Crystal record: BaAsP (P6/mmm)

This crystal was derived from BaSb2 (P6/mmm; itself made from BaSi2 by substitution) by replacing Sb by As, then making a 1 + 1 superlattice of As and P (0001) planes.

Quantum ESPRESSO relaxed the cell in PBE, with SPMS 1.0 norm-conserving PBE pseudopotentials, cutoffs of 60 Ry for the orbitals and 240 Ry for the density, and Gaussian smearing of 0.1 eV. That geometry also served for SCAN (GPAW). A copy was also relaxed with the machine-learned potential SevenNet-l3i5.

Computing times, on virtual CPUs of a shared server
Method | k-points | One run
PBE (Quantum ESPRESSO) | 10×10×4 | 2.1 min on 4 CPUs
SCAN (GPAW) | 10×10×4 | not given
SevenNet-l3i5 | n/a | under 1 s on 1 CPU
One run is the wall time to compute the 6-atom cell from scratch, at fixed geometry with those k-points, plus any analysis of its bands, orbitals and charges, which differs between methods.

A machine-learned potential finds that this structure, once disturbed, distorts and gains at least 76 meV per atom. The density of states is a broadened average over interpolated bands, and can be 20% or more from the value at the Fermi level itself. The formation energy's elemental references include orthorhombic P. The k-mesh alone can make changes of about 3% in the density of states, so its trend here is hardly resolved.

The crystal is hexagonal (P6/mmm). Its primitive cell in JSON:
{"lattice_angstrom": [[4.4935, 0.0, 0.0], [-2.2468, 3.8915, 0.0], [0.0, 0.0, 9.2758]], "species": ["P", "P", "As", "As", "Ba", "Ba"], "fractional": [[0.3333, 0.6667, 0.25], [0.6667, 0.3333, 0.25], [0.3333, 0.6667, 0.75], [0.6667, 0.3333, 0.75], [0.0, 0.0, 0.0138], [0.0, 0.0, 0.4862]]}

At 0 K, SevenNet-l3i5 finds it unstable, with imaginary vibration at the zone centre (down to 271i cm⁻¹).

Property | Method and value
Formation energy (eV/atom) | PBE gives −0.703, SevenNet-l3i5 gives −0.639
Volume per atom (Å³) | PBE gives 27.03, SevenNet-l3i5 gives 27.76
Density of states within 0.4 eV of E_F (states/eV per atom) | PBE gives 0.45, SCAN gives 0.41

It has no band gap in PBE, and the states at the Fermi level are mainly As p, P p and Ba d.